Relaxed structures: Ge5Si5C2

One point defect at a time was put into Ge5Si5C2: Si-on-C antisite (4-fold site); Si vacancy (next to 3 C and 1 Ge); Si vacancy (next to 4 Si). The perfect cell has 36 atoms. Its lattice was held, and the atoms relaxed.

Ge5Si5C2 (P3m1), relaxed in r2SCAN (VASP):
{"group": "P3m1", "cell": {"a": 3.686, "c": 18.242}, "sites": [["C", "1b", "1/3", "2/3", 0.4614], ["C", "1c", "2/3", "1/3", 0.7826], ["Ge", "1a", 0, 0, 0.4942], ["Ge", "1a", 0, 0, 0.6279], ["Ge", "1a", 0, 0, 0.9965], ["Ge", "1b", "1/3", "2/3", 0.3519], ["Ge", "1b", "1/3", "2/3", 0.9427], ["Si", "1a", 0, 0, 0.1269], ["Si", "1b", "1/3", "2/3", 0.8127], ["Si", "1c", "2/3", "1/3", 0.1735], ["Si", "1c", "2/3", "1/3", 0.3015], ["Si", "1c", "2/3", "1/3", 0.6781]]}

Ge5Si5C2 (P3m1), relaxed in PBEsol (GPAW):
{"group": "P3m1", "cell": {"a": 3.672, "c": 18.338}, "sites": [["C", "1b", "1/3", "2/3", 0.7833], ["C", "1c", "2/3", "1/3", 0.4623], ["Ge", "1a", 0, 0, 0.4941], ["Ge", "1a", 0, 0, 0.6272], ["Ge", "1a", 0, 0, 0.9967], ["Ge", "1c", "2/3", "1/3", 0.3532], ["Ge", "1c", "2/3", "1/3", 0.9409], ["Si", "1a", 0, 0, 0.1268], ["Si", "1b", "1/3", "2/3", 0.174], ["Si", "1b", "1/3", "2/3", 0.3012], ["Si", "1b", "1/3", "2/3", 0.6793], ["Si", "1c", "2/3", "1/3", 0.811]]}

A neutral Si-on-C antisite (4-fold site) in Ge5Si5C2 (P3m1), 36-atom cell, relaxed in r2SCAN (VASP):
{"group": "P31m", "cell": {"a": 6.384, "c": 18.242}, "sites": [["C", "2b", "1/3", "2/3", 0.4633], ["C", "3c", 0, 0.6717, 0.7843], ["Ge", "1a", 0, 0, 0.3355], ["Ge", "1a", 0, 0, 0.942], ["Ge", "2b", "1/3", "2/3", 0.3529], ["Ge", "2b", "1/3", "2/3", 0.9428], ["Ge", "3c", 0, 0.3319, 0.9957], ["Ge", "3c", 0, 0.3381, 0.6308], ["Ge", "3c", 0, 0.3708, 0.4982], ["Si", "1a", 0, 0, 0.4622], ["Si", "1a", 0, 0, 0.8136], ["Si", "2b", "1/3", "2/3", 0.8134], ["Si", "3c", 0, 0.3302, 0.1252], ["Si", "3c", 0, 0.6576, 0.2984], ["Si", "3c", 0, 0.6617, 0.1711], ["Si", "3c", 0, 0.6686, 0.6804]]}

A neutral Si-on-C antisite (4-fold site) in Ge5Si5C2 (P3m1), 36-atom cell, relaxed in PBEsol (GPAW):
{"group": "P31m", "cell": {"a": 6.361, "c": 18.338}, "sites": [["C", "2b", "1/3", "2/3", 0.4639], ["C", "3c", 0, 0.6715, 0.785], ["Ge", "1a", 0, 0, 0.3354], ["Ge", "1a", 0, 0, 0.9406], ["Ge", "2b", "1/3", "2/3", 0.3541], ["Ge", "2b", "1/3", "2/3", 0.9414], ["Ge", "3c", 0, 0.3318, 0.996], ["Ge", "3c", 0, 0.338, 0.63], ["Ge", "3c", 0, 0.3727, 0.4979], ["Si", "1a", 0, 0, 0.4624], ["Si", "1a", 0, 0, 0.8123], ["Si", "2b", "1/3", "2/3", 0.8119], ["Si", "3c", 0, 0.3295, 0.1252], ["Si", "3c", 0, 0.6557, 0.2983], ["Si", "3c", 0, 0.661, 0.1716], ["Si", "3c", 0, 0.6687, 0.6815]]}

A neutral Si vacancy (next to 3 C and 1 Ge) in Ge5Si5C2 (P3m1), 36-atom cell, spin-polarized, relaxed in r2SCAN (VASP):
{"group": "P31m", "cell": {"a": 6.384, "c": 18.242}, "sites": [["C", "1a", 0, 0, 0.461], ["C", "2b", "1/3", "2/3", 0.4634], ["C", "3c", 0, 0.559, 0.7815], ["Ge", "1a", 0, 0, 0.3514], ["Ge", "1a", 0, 0, 0.9105], ["Ge", "2b", "1/3", "2/3", 0.3538], ["Ge", "2b", "1/3", "2/3", 0.9439], ["Ge", "3c", 0, 0.3052, 0.9938], ["Ge", "3c", 0, 0.3303, 0.496], ["Ge", "3c", 0, 0.3304, 0.632], ["Si", "2b", "1/3", "2/3", 0.812], ["Si", "3c", 0, 0.3304, 0.125], ["Si", "3c", 0, 0.6634, 0.6882], ["Si", "3c", 0, 0.6647, 0.1725], ["Si", "3c", 0, 0.6647, 0.3009]]}

A neutral Si vacancy (next to 3 C and 1 Ge) in Ge5Si5C2 (P3m1), 36-atom cell, spin-polarized, relaxed in PBEsol (GPAW):
{"group": "P31m", "cell": {"a": 6.361, "c": 18.338}, "sites": [["C", "1a", 0, 0, 0.4607], ["C", "2b", "1/3", "2/3", 0.4643], ["C", "3c", 0, 0.563, 0.7842], ["Ge", "1a", 0, 0, 0.3513], ["Ge", "1a", 0, 0, 0.8969], ["Ge", "2b", "1/3", "2/3", 0.355], ["Ge", "2b", "1/3", "2/3", 0.9448], ["Ge", "3c", 0, 0.2907, 0.9928], ["Ge", "3c", 0, 0.3296, 0.4959], ["Ge", "3c", 0, 0.3309, 0.6319], ["Si", "2b", "1/3", "2/3", 0.8129], ["Si", "3c", 0, 0.328, 0.1237], ["Si", "3c", 0, 0.663, 0.1722], ["Si", "3c", 0, 0.6633, 0.3003], ["Si", "3c", 0, 0.664, 0.6908]]}

A neutral Si vacancy (next to 4 Si) in Ge5Si5C2 (P3m1), 36-atom cell, relaxed in r2SCAN (VASP):
{"group": "P31m", "cell": {"a": 6.384, "c": 18.242}, "sites": [["C", "1a", 0, 0, 0.7843], ["C", "2b", "1/3", "2/3", 0.7836], ["C", "3c", 0, 0.329, 0.4574], ["Ge", "3c", 0, 0.3202, 0.347], ["Ge", "3c", 0, 0.3332, 0.9464], ["Ge", "3c", 0, 0.6669, 0.6261], ["Ge", "3c", 0, 0.6684, 0.4906], ["Ge", "3c", 0, 0.6696, 0.0053], ["Si", "1a", 0, 0, 0.2779], ["Si", "1a", 0, 0, 0.6795], ["Si", "2b", "1/3", "2/3", 0.1693], ["Si", "2b", "1/3", "2/3", 0.2973], ["Si", "2b", "1/3", "2/3", 0.6789], ["Si", "3c", 0, 0.336, 0.8152], ["Si", "3c", 0, 0.7398, 0.1373]]}

A neutral Si vacancy (next to 4 Si) in Ge5Si5C2 (P3m1), 36-atom cell, relaxed in PBEsol (GPAW):
{"group": "P31m", "cell": {"a": 6.361, "c": 18.338}, "sites": [["C", "1a", 0, 0, 0.7847], ["C", "2b", "1/3", "2/3", 0.7842], ["C", "3c", 0, 0.3288, 0.457], ["Ge", "3c", 0, 0.3165, 0.3468], ["Ge", "3c", 0, 0.3326, 0.9462], ["Ge", "3c", 0, 0.6666, 0.6251], ["Ge", "3c", 0, 0.6677, 0.4895], ["Ge", "3c", 0, 0.669, 0.0083], ["Si", "1a", 0, 0, 0.2723], ["Si", "1a", 0, 0, 0.68], ["Si", "2b", "1/3", "2/3", 0.1682], ["Si", "2b", "1/3", "2/3", 0.2959], ["Si", "2b", "1/3", "2/3", 0.6797], ["Si", "3c", 0, 0.3357, 0.8146], ["Si", "3c", 0, 0.7471, 0.1404]]}
